Fe6Sn3SiGe2 (Immm)

This crystal was derived from Fe2AlGe (Fm-3m) by replacing Al by Sn, then replacing 33.3% of the Ge by Si in an ordered pattern.

We optimised the atoms and lattice with plane-wave PBEsol in our DFT code, keeping the symmetry. We then ran TM (VASP) on the result. For comparison we relaxed it with the hybrid HSE06 (our DFT code).

Computing times, on virtual CPUs of a shared AMD EPYC server
Method | k-points | One run
PBEsol (our DFT code) | 8×8×8 | 92 s on 1 CPU
TM (VASP) | 8×8×8 | not given
r2SCAN (our DFT code) | 8×8×8 | 76 s on 1 CPU
HSE06 (our DFT code) | 8×8×8 | 57 s on 16 CPUs
One run is the wall time to compute the 12-atom cell from scratch, at fixed geometry with those k-points, plus any analysis of its bands, orbitals and charges, which differs between methods.

The properties listed below are for a state with no moment on Fe. HSE06 tends to make a metal's bands too wide and its moments too large, so a GGA is often nearer to measurement. TM is Tao and Mo's meta-GGA, which comes from an expansion of the density matrix. The density of states is a broadened average over interpolated bands, and can be 20% or more from the value at the Fermi level itself.

The crystal is orthorhombic (Immm). Its primitive cell in extended XYZ format, in Å:
12
Lattice="0 -2.9551 2.9551 -5.9267 0 0 -2.9634 -2.9766 -5.9318" pbc="T T T"
Sn -2.963 -5.931 -2.976
Sn -5.927 -2.97 -2.97
Sn -2.963 -2.962 -0.007
Fe -7.396 -4.429 -1.474
Fe -4.479 -1.485 -1.485
Fe -1.469 -1.495 1.46
Fe -4.457 -1.495 1.46
Fe -4.457 -4.429 -1.474
Fe -1.448 -1.485 -1.485
Si -5.927 -2.962 -0.007
Ge -2.963 -0.005 -0.005
Ge -2.963 -2.965 -2.965

Property | Method and value
Formation energy (eV/atom) | PBEsol gives 0.076, HSE06 gives 0.796
Volume per atom (Å³) | PBEsol gives 13.00, HSE06 gives 12.87
Bulk modulus (GPa) | PBEsol gives 183
Density of states within 0.4 eV of E_F (states/eV per atom) | PBEsol gives 0.77, HSE06 gives 0.19, TM gives 0.65

It has no band gap in PBEsol, and the states at the Fermi level are mainly Fe d. It has none in HSE06 either. The machine-learned potential SevenNet-0 has no result, as it relaxes the crystal to another structure.

At 0 K, PBEsol finds no imaginary vibration at the zone centre. In PBEsol it is unstable against its elements.